Tetragonal CdNi2Si2 from first principles

This crystal was modelled from MgNi2Si2 (I4/mmm) by replacing Mg by Cd.

The geometry is from r2SCAN (our DFT code, 500 eV cutoff) under symmetry constraints. Values from PBEsol (our DFT code) follow a separate relaxation.

Computing times, on virtual CPUs of a shared AMD EPYC server
Method | k-points | One run
r2SCAN (our DFT code) | 10×10×10 | 38 s on 1 CPU
PBEsol (our DFT code) | 10×10×10 | 22 s on 1 CPU
SCAN (VASP) | 10×10×10 | not given
TM (VASP) | 10×10×10 | not given
HSE06 (our DFT code) | 8×8×8 | 41 s on 4 CPUs
HISS (our DFT code) | 8×8×8 | 33 s on 4 CPUs
PBEsol+DMFT (w2dynamics) | 14×14×14 | not given
One run is the wall time to compute the 5-atom cell from scratch, at fixed geometry with those k-points, plus any analysis of its bands, orbitals and charges, which differs between methods. DMFT's k-points and times are for primitive cells, which can have fewer atoms, and one run covers its bands and all the iterations of its loop.

A machine-learned potential finds that this structure, once disturbed, distorts and gains at least 53 meV per atom. The properties listed below are for a state with no moment on Ni. The plasma energy is the unscreened one, from the bands' slopes on the Fermi surface, which was sampled on a fine grid of its own, and not on the k-mesh. It is not the plasmon's energy, which is shifted by transitions between bands. Among metals that have been measured, Drude fits to optical data mostly come within 10% of such values for simple and noble metals. They are up to about 40% lower for transition metals and their compounds, and lower still for strongly correlated ones. The mean over directions is a root mean square. The product ρλ of resistivity and mean free path follows from the Fermi surface alone, which was sampled on a fine grid of its own, and not on the k-mesh. It assumes one mean free path λ for all electrons, and gives neither ρ nor λ by itself. The smaller it is, the less resistivity a thin film's or wire's surfaces add. As a guide to real films it is rough: among metals that have been measured, fits to resistivity against thickness match it for some, and are larger for most, at times tenfold. The mean over directions is a harmonic one.

The crystal is tetragonal (I4/mmm). Its primitive cell in POSCAR format:
CdNi2Si2
1.0
0 -3.9368 0
-3.9368 0 0
1.9684 -1.9684 -4.6371
Cd Si Ni
1 2 2
Direct
0 0 0
0.3748 0.6252 0.2503
0.6252 0.3748 0.7497
0.75 0.75 0.5
0.25 0.25 0.5

At 0 K, PBEsol finds almost no stiffness against one strain.

Method | Formation energy (eV/atom) | Volume per atom (Å³) | Drude plasma energy (mean over directions), in eV | Resistivity times mean free path, ρλ (mean over directions), in 10⁻¹⁶ Ω m²
r2SCAN | −0.143 | 14.37 | 5.53 | 9.98
PBEsol | −0.211 | 14.18 | 5.54 | 9.69

It has no band gap in r2SCAN, and the states at the Fermi level are mainly Ni d and Si p. It has none in HSE06 or HISS either. Dynamical mean-field theory (PBEsol+DMFT in w2dynamics; U = 8.5 eV and J = 0.93 eV on Ni d) describes the paramagnet at 600 K. Such results depend on U and J. The paramagnet is a Fermi liquid. It has a mass enhancement of 1.1 and no large unscreened d moment.